Crystal record: Ga2S5 (I4/m)

Ga2S5 was built from Ga2Se5 (I4/m) by replacing Se by S.

HSE06: hybrid DFT (VASP), gave the structure
r2SCAN: meta-GGA DFT (VASP), relaxed for itself
PET-MAD-S 1.6: machine-learned potential, relaxed for itself

Computing times, on virtual CPUs of a shared AMD EPYC server
Method | k-points | One run
HSE06 (VASP) | 3×3×3 | not given
r2SCAN (VASP) | 5×5×5 | not given
SCAN (GPAW) | 5×5×5 | 2.3 min on 2 CPUs
HLE17 (VASP) | 5×5×5 | not given
LC-ωPBE (VASP) | 3×3×3 | not given
PET-MAD-S 1.6 | n/a | under 1 s on 1 CPU
One run is the wall time to compute the 7-atom cell from scratch, at fixed geometry with those k-points, plus any analysis of its bands, orbitals and charges, which differs between methods. Semilocal runs correct the energies, forces and stresses of HSE06 (VASP) for a coarse k-mesh, and a single run's time leaves them out.

A machine-learned potential finds that this structure, once disturbed, distorts and gains at least 20 meV per atom. The formation energy's elemental references include the S8 molecule. The HSE06 k-mesh is coarse, which can put its gap about 0.05 eV off.

The crystal is tetragonal (I4/m). Its primitive cell in JSON:
{"lattice_angstrom": [[-3.4758, 3.4758, 3.1002], [3.4758, -3.4758, 3.1002], [3.4758, 3.4758, -3.1002]], "species": ["Ga", "Ga", "S", "S", "S", "S", "S"], "fractional": [[0.75, 0.25, 0.5], [0.25, 0.75, 0.5], [0.0, 0.0, 0.0], [0.3096, 0.1526, 0.4623], [0.6904, 0.8474, 0.5377], [0.1526, 0.6904, 0.843], [0.8474, 0.3096, 0.157]]}

Ga has 4 S at 2.30 Å.

Property | HSE06 | r2SCAN | PET-MAD-S 1.6
Band gap (eV) | 2.88 | 2.32 | n/a
Formation energy (eV/atom) | −0.351 | −0.430 | −0.454
Volume per atom (Å³) | 21.40 | 21.25 | 21.10
Bulk modulus (GPa) | n/a | n/a | 31

LC-ωPBE typically makes a semiconductor's gap 4.5 eV too wide. The hybrid LC-ωPBE in the program VASP disagrees on the band gap, giving 7.36 eV.

At 0 K, PET-MAD-S 1.6 finds it unstable, with imaginary vibration at the zone centre (down to 55i cm⁻¹).